Crystal record: La3IrNi2Sn3 (P-62m)

The starting structure is a calculated one from the Open Quantum Materials Database.

Structure relaxed by r2SCAN in our DFT code. Also run on that structure: the hybrid HSE06 (our DFT code). Relaxed separately: PBEsol (our DFT code) and the machine-learned potential MACE-MPA-0.

Computing times, on virtual CPUs of a shared AMD EPYC server
Method | k-points | One run
r2SCAN (our DFT code) | 5×5×8 | 65 s on 1 CPU
r2SCAN (VASP) | 5×5×8 | not given
PBEsol (our DFT code) | 5×5×8 | 45 s on 1 CPU
r2SCAN+rVV10 (our DFT code) | 5×5×8 | 43 s on 1 CPU
TM (VASP) | 5×5×8 | not given
HSE06 (our DFT code) | 5×5×8 | 66 s on 8 CPUs
MACE-MPA-0 | n/a | under 1 s on 1 CPU
One run is the wall time to compute the 9-atom cell from scratch, at fixed geometry with those k-points, plus any analysis of its bands, orbitals and charges, which differs between methods.

The properties listed below are for a state with no moment on Ni. HSE06 tends to make a metal's bands too wide and its moments too large, so a GGA is often nearer to measurement. The density of states is a broadened average over interpolated bands, and can be 20% or more from the value at the Fermi level itself.

The crystal is hexagonal, P-62m (No. 189), with a = 7.484 Å, c = 4.185 Å. Its sites are Ni 2d (1/3, 2/3, 1/2); Sn 3g (0, 0.7508, 1/2); La 3f (0, 0.4164, 0); Ir 1a (0, 0, 0).

Property | Method and value
Formation energy (eV/atom) | r2SCAN gives −0.716, PBEsol gives −0.712, MACE-MPA-0 gives −0.702
Volume per atom (Å³) | r2SCAN gives 22.55, PBEsol gives 21.80, MACE-MPA-0 gives 22.77
Bulk modulus (GPa) | PBEsol gives 99, MACE-MPA-0 gives 80
Density of states at E_F (states/eV per atom) | r2SCAN gives 0.41, HSE06 gives 0.30, PBEsol gives 0.46
Shear modulus (GPa) | PBEsol gives 49, MACE-MPA-0 gives 38
Debye temperature from elasticity (K) | PBEsol gives 275, MACE-MPA-0 gives 244
Highest phonon at Γ (cm⁻¹) | PBEsol gives 183, MACE-MPA-0 gives 161

It has no band gap in r2SCAN. It has none in HSE06 either.

At 0 K, PBEsol finds no imaginary vibration at the zone centre.